Relaxed structures: Ga4TeSeS2

In Ga4TeSeS2, every Ga atom was replaced by Al or In. Each began in the structure of Ga4TeSeS2, and the atoms and the lattice relaxed within its symmetry.

Al4TeSeS2 (P3m1), relaxed in rVV10:
{"group": "P3m1", "cell": {"a": 3.799, "c": 16.249}, "sites": [["Al", "1b", "1/3", "2/3", 0.4339], ["Al", "1b", "1/3", "2/3", 0.5929], ["Al", "1c", "2/3", "1/3", 0.0619], ["Al", "1c", "2/3", "1/3", 0.9031], ["S", "1a", 0, 0, 0.6519], ["S", "1b", "1/3", "2/3", 0.8437], ["Se", "1a", 0, 0, 0.3621], ["Te", "1b", "1/3", "2/3", 0.1504]]}

In4TeSeS2 (P3m1), relaxed in rVV10:
{"group": "P3m1", "cell": {"a": 4.119, "c": 16.554}, "sites": [["In", "1b", "1/3", "2/3", 0.4285], ["In", "1b", "1/3", "2/3", 0.6002], ["In", "1c", "2/3", "1/3", 0.0676], ["In", "1c", "2/3", "1/3", 0.8966], ["S", "1a", 0, 0, 0.6646], ["S", "1b", "1/3", "2/3", 0.8312], ["Se", "1a", 0, 0, 0.3505], ["Te", "1b", "1/3", "2/3", 0.1608]]}

Al4TeSeS2 (P3m1), held on the lattice of Ga4TeSeS2, relaxed in rVV10:
{"group": "P3m1", "cell": {"a": 3.841, "c": 15.907}, "sites": [["Al", "1b", "1/3", "2/3", 0.433], ["Al", "1b", "1/3", "2/3", 0.5949], ["Al", "1c", "2/3", "1/3", 0.0628], ["Al", "1c", "2/3", "1/3", 0.9012], ["S", "1a", 0, 0, 0.6533], ["S", "1b", "1/3", "2/3", 0.8421], ["Se", "1a", 0, 0, 0.3611], ["Te", "1b", "1/3", "2/3", 0.1517]]}
